Relaxed structures: Ag7Cu5Sn3Sb

Shear strain was applied to Ag7Cu5Sn3Sb between [001] and [010]. The strain is the decrease of the right angle between them, in hundredths of a radian. Indices refer to the conventional cell of the ordered crystal (Pmm2). Only the atoms relaxed in the strained cells.

Ag7Cu5Sn3Sb (Pmm2), +1.12% shear strain between [001] and [010], relaxed in PBE (VASP):
{"group": "Pm", "cell": {"a": 5.831, "b": 4.612, "c": 10.509, "beta": 90.64}, "sites": [["Ag", "1a", 0.2452, 0, 0.5734], ["Ag", "1a", 0.4976, 0, 0.8638], ["Ag", "1a", 0.752, 0, 0.5711], ["Ag", "1b", 0.2388, 0.5, 0.9325], ["Ag", "1b", 0.2536, 0.5, 0.412], ["Ag", "1b", 0.7533, 0.5, 0.4115], ["Ag", "1b", 0.7573, 0.5, 0.934], ["Cu", "1a", 0.2413, 0, 0.09], ["Cu", "1a", 0.5015, 0, 0.3209], ["Cu", "1a", 0.7574, 0, 0.0905], ["Cu", "1b", 0.0004, 0.5, 0.6621], ["Cu", "1b", 0.0014, 0.5, 0.1585], ["Sb", "1b", 0.501, 0.5, 0.6728], ["Sn", "1a", 0.0021, 0, 0.312], ["Sn", "1a", 0.9971, 0, 0.8276], ["Sn", "1b", 0.5001, 0.5, 0.1673]]}

Ag7Cu5Sn3Sb (Pmm2), +2.25% shear strain between [001] and [010], relaxed in PBE (VASP):
{"group": "Pm", "cell": {"a": 5.831, "b": 4.612, "c": 10.51, "beta": 91.29}, "sites": [["Ag", "1a", 0.2437, 0, 0.5746], ["Ag", "1a", 0.495, 0, 0.8637], ["Ag", "1a", 0.7504, 0, 0.57], ["Ag", "1b", 0.2367, 0.5, 0.9318], ["Ag", "1b", 0.2572, 0.5, 0.4122], ["Ag", "1b", 0.7552, 0.5, 0.9347], ["Ag", "1b", 0.7569, 0.5, 0.4114], ["Cu", "1a", 0.2407, 0, 0.0898], ["Cu", "1a", 0.5032, 0, 0.3206], ["Cu", "1a", 0.757, 0, 0.0906], ["Cu", "1b", 0.0008, 0.5, 0.6623], ["Cu", "1b", 0.0027, 0.5, 0.1586], ["Sb", "1b", 0.5019, 0.5, 0.6728], ["Sn", "1a", 0.0042, 0, 0.312], ["Sn", "1a", 0.9942, 0, 0.8277], ["Sn", "1b", 0.5003, 0.5, 0.1673]]}

Ag7Cu5Sn3Sb (Pmm2), +3.38% shear strain between [001] and [010], relaxed in PBE (VASP):
{"group": "Pm", "cell": {"a": 5.832, "b": 4.612, "c": 10.511, "beta": 91.94}, "sites": [["Ag", "1a", 0.2429, 0, 0.5759], ["Ag", "1a", 0.4921, 0, 0.8635], ["Ag", "1a", 0.7496, 0, 0.5688], ["Ag", "1b", 0.2342, 0.5, 0.9311], ["Ag", "1b", 0.2606, 0.5, 0.4126], ["Ag", "1b", 0.7528, 0.5, 0.9357], ["Ag", "1b", 0.7602, 0.5, 0.4111], ["Cu", "1a", 0.2399, 0, 0.0894], ["Cu", "1a", 0.5052, 0, 0.32], ["Cu", "1a", 0.7562, 0, 0.0908], ["Cu", "1b", 0.0017, 0.5, 0.6625], ["Cu", "1b", 0.0037, 0.5, 0.1589], ["Sb", "1b", 0.5034, 0.5, 0.6728], ["Sn", "1a", 0.0065, 0, 0.312], ["Sn", "1a", 0.991, 0, 0.8278], ["Sn", "1b", 0.5, 0.5, 0.1673]]}
